Relaxed structures: K2CuIrH6

In K2CuIrH6, every Cu atom was replaced by Li or Ag. Each began in the structure of K2CuIrH6, and the atoms and the lattice relaxed within its symmetry.

K2CuIrH6 (P-3m1), relaxed in PBEsol (GPAW):
{"group": "P-3m1", "cell": {"a": 5.633, "c": 4.933}, "sites": [["Cu", "1b", 0, 0, 0.5], ["H", "6i", 0.1383, 0.2766, 0.7945], ["Ir", "1a", 0, 0, 0], ["K", "2d", "1/3", "2/3", 0.2353]]}

K2CuIrH6 (P-3m1), relaxed in LDA+SOC (our DFT code):
{"group": "P-3m1", "cell": {"a": 5.519, "c": 4.868}, "sites": [["Cu", "1b", 0, 0, 0.5], ["H", "6i", 0.1405, 0.2809, 0.7906], ["Ir", "1a", 0, 0, 0], ["K", "2d", "1/3", "2/3", 0.241]]}

K2CuIrH6 (P-3m1), relaxed in TPSS (VASP):
{"group": "P-3m1", "cell": {"a": 5.735, "c": 4.982}, "sites": [["Cu", "1b", 0, 0, 0.5], ["H", "6i", 0.1368, 0.2736, 0.7934], ["Ir", "1a", 0, 0, 0], ["K", "2d", "1/3", "2/3", 0.2301]]}

K2CuIrH6 (P-3m1), relaxed in r2SCAN-L (VASP):
{"group": "P-3m1", "cell": {"a": 5.645, "c": 4.964}, "sites": [["Cu", "1b", 0, 0, 0.5], ["H", "6i", 0.1384, 0.2768, 0.7944], ["Ir", "1a", 0, 0, 0], ["K", "2d", "1/3", "2/3", 0.2366]]}

K2CuIrH6 (P-3m1), relaxed in PBEsol0+SOC (our DFT code):
{"group": "P-3m1", "cell": {"a": 5.642, "c": 4.933}, "sites": [["Cu", "1b", 0, 0, 0.5], ["H", "6i", 0.1384, 0.2769, 0.7988], ["Ir", "1a", 0, 0, 0], ["K", "2d", "1/3", "2/3", 0.2312]]}

K2CuIrH6 (P-3m1), relaxed in rev-vdW-DF2 (CP2K):
{"group": "P-3m1", "cell": {"a": 5.64, "c": 4.986}, "sites": [["Cu", "1b", 0, 0, 0.5], ["H", "6i", 0.1412, 0.2825, 0.8013], ["Ir", "1a", 0, 0, 0], ["K", "2d", "1/3", "2/3", 0.2403]]}

K2LiIrH6 (P-3m1), relaxed in HSE06 (our DFT code):
{"group": "P-3m1", "cell": {"a": 5.762, "c": 4.943}, "sites": [["H", "6i", 0.1367, 0.2734, 0.8017], ["Ir", "1a", 0, 0, 0], ["K", "2d", "1/3", "2/3", 0.2064], ["Li", "1b", 0, 0, 0.5]]}

K2LiIrH6 (P-3m1), relaxed in PBEsol (GPAW):
{"group": "P-3m1", "cell": {"a": 5.678, "c": 4.951}, "sites": [["H", "6i", 0.1394, 0.2788, 0.8037], ["Ir", "1a", 0, 0, 0], ["K", "2d", "1/3", "2/3", 0.2095], ["Li", "1b", 0, 0, 0.5]]}

K2LiIrH6 (P-3m1), relaxed in r2SCAN (our DFT code):
{"group": "P-3m1", "cell": {"a": 5.726, "c": 4.922}, "sites": [["H", "6i", 0.138, 0.2759, 0.8017], ["Ir", "1a", 0, 0, 0], ["K", "2d", "1/3", "2/3", 0.2144], ["Li", "1b", 0, 0, 0.5]]}

K2LiIrH6 (P-3m1), relaxed in LDA+SOC (our DFT code):
{"group": "P-3m1", "cell": {"a": 5.562, "c": 4.837}, "sites": [["H", "6i", 0.1422, 0.2843, 0.7996], ["Ir", "1a", 0, 0, 0], ["K", "2d", "1/3", "2/3", 0.2197], ["Li", "1b", 0, 0, 0.5]]}

K2LiIrH6 (P-3m1), relaxed in PBEsol0+SOC (our DFT code):
{"group": "P-3m1", "cell": {"a": 5.681, "c": 4.907}, "sites": [["H", "6i", 0.1385, 0.2771, 0.8017], ["Ir", "1a", 0, 0, 0], ["K", "2d", "1/3", "2/3", 0.2104], ["Li", "1b", 0, 0, 0.5]]}

K2AgIrH6 (P-3m1), relaxed in PBEsol (GPAW):
{"group": "P-3m1", "cell": {"a": 5.667, "c": 5.307}, "sites": [["Ag", "1b", 0, 0, 0.5], ["H", "6i", 0.1427, 0.2853, 0.8247], ["Ir", "1a", 0, 0, 0], ["K", "2d", "1/3", "2/3", 0.2146]]}

K2AgIrH6 (P-3m1), relaxed in r2SCAN (our DFT code):
{"group": "P-3m1", "cell": {"a": 5.715, "c": 5.36}, "sites": [["Ag", "1b", 0, 0, 0.5], ["H", "6i", 0.1415, 0.2829, 0.827], ["Ir", "1a", 0, 0, 0], ["K", "2d", "1/3", "2/3", 0.2126]]}

K2AgIrH6 (P-3m1), relaxed in LDA+SOC (our DFT code):
{"group": "P-3m1", "cell": {"a": 5.547, "c": 5.246}, "sites": [["Ag", "1b", 0, 0, 0.5], ["H", "6i", 0.1455, 0.291, 0.823], ["Ir", "1a", 0, 0, 0], ["K", "2d", "1/3", "2/3", 0.2209]]}

K2AgIrH6 (P-3m1), relaxed in TPSS (VASP):
{"group": "P-3m1", "cell": {"a": 5.795, "c": 5.389}, "sites": [["Ag", "1b", 0, 0, 0.5], ["H", "6i", 0.1402, 0.2804, 0.8237], ["Ir", "1a", 0, 0, 0], ["K", "2d", "1/3", "2/3", 0.2019]]}

K2AgIrH6 (P-3m1), relaxed in r2SCAN-L (VASP):
{"group": "P-3m1", "cell": {"a": 5.682, "c": 5.382}, "sites": [["Ag", "1b", 0, 0, 0.5], ["H", "6i", 0.1428, 0.2856, 0.8265], ["Ir", "1a", 0, 0, 0], ["K", "2d", "1/3", "2/3", 0.2109]]}

K2AgIrH6 (P-3m1), relaxed in PBEsol0+SOC (our DFT code):
{"group": "P-3m1", "cell": {"a": 5.688, "c": 5.32}, "sites": [["Ag", "1b", 0, 0, 0.5], ["H", "6i", 0.1413, 0.2826, 0.8252], ["Ir", "1a", 0, 0, 0], ["K", "2d", "1/3", "2/3", 0.2066]]}

K2AgIrH6 (P-3m1), relaxed in rev-vdW-DF2 (CP2K):
{"group": "P-3m1", "cell": {"a": 5.674, "c": 5.383}, "sites": [["Ag", "1b", 0, 0, 0.5], ["H", "6i", 0.1451, 0.2902, 0.8304], ["Ir", "1a", 0, 0, 0], ["K", "2d", "1/3", "2/3", 0.2187]]}
